Crystal record: La2ScAlO6 (P-6m2)

The starting structure is that of YAlO3 (P6_3/mmc), with Y replaced by La and half of the Al replaced by Sc in one ordered arrangement.

How was it computed?
Structure relaxed by PBEsol in the program VASP. Also run on that structure: the hybrid B3LYP (VASP). Relaxed separately: the machine-learned potential SevenNet-0.

Computing times, on virtual CPUs of a shared server
Method | k-points | One run
PBEsol (VASP) | 8×8×2 | 2.8 min on 1 CPU
rSCAN (VASP) | 8×8×2 | 14 min on 1 CPU
B3LYP (VASP) | 5×5×1 | 9.3 min on 2 CPUs
SevenNet-0 | n/a | under 1 s on 1 CPU
One run is the wall time to compute the 10-atom cell from scratch, at fixed geometry with those k-points, plus any analysis of its bands, orbitals and charges, which differs between methods.

A machine-learned potential finds that this structure, once disturbed, distorts and gains at least 77 meV per atom. The B3LYP k-mesh misses a band edge, which was reached by a step of 0.27 eV along the PBEsol bands. In PBEsol, the valence edge lies off the points of symmetry and was only roughly located, which at times puts the hole mass 10% or more off.

Where are the atoms?
{"space_group": "P-6m2 (No. 187)", "abc_angstrom": [3.724, 3.724, 11.728], "angles": [90, 90, 120], "sites": [["O", "2h", 0.3333, 0.6667, 0.3275], ["O", "2g", 0, 0, 0.1503], ["O", "1f", 0.6667, 0.3333, 0.5], ["O", "1e", 0.6667, 0.3333, 0], ["Al", "1a", 0, 0, 0], ["Sc", "1d", 0.3333, 0.6667, 0.5], ["La", "2i", 0.6667, 0.3333, 0.2384]]}

What does the calculation predict?
Property | Method and value
Band gap (eV) | PBEsol gives 3.19, B3LYP gives 5.18
Formation energy (eV/atom) | PBEsol gives −3.368, SevenNet-0 gives −3.327
Volume per atom (Å³) | PBEsol gives 14.08, SevenNet-0 gives 14.56
Harmonic-mean electron mass (m_e) | PBEsol gives 0.992
Harmonic-mean hole mass (m_e) | PBEsol gives 2.10

In PBEsol the gap is indirect; the valence edge is mainly O p; the conduction edge is mainly Sc d. RPBE in the program GPAW has no result, as it didn't converge within the allowed steps.

What is known of its stability?
At 0 K, SevenNet-0 finds a vibration that is very soft or unstable.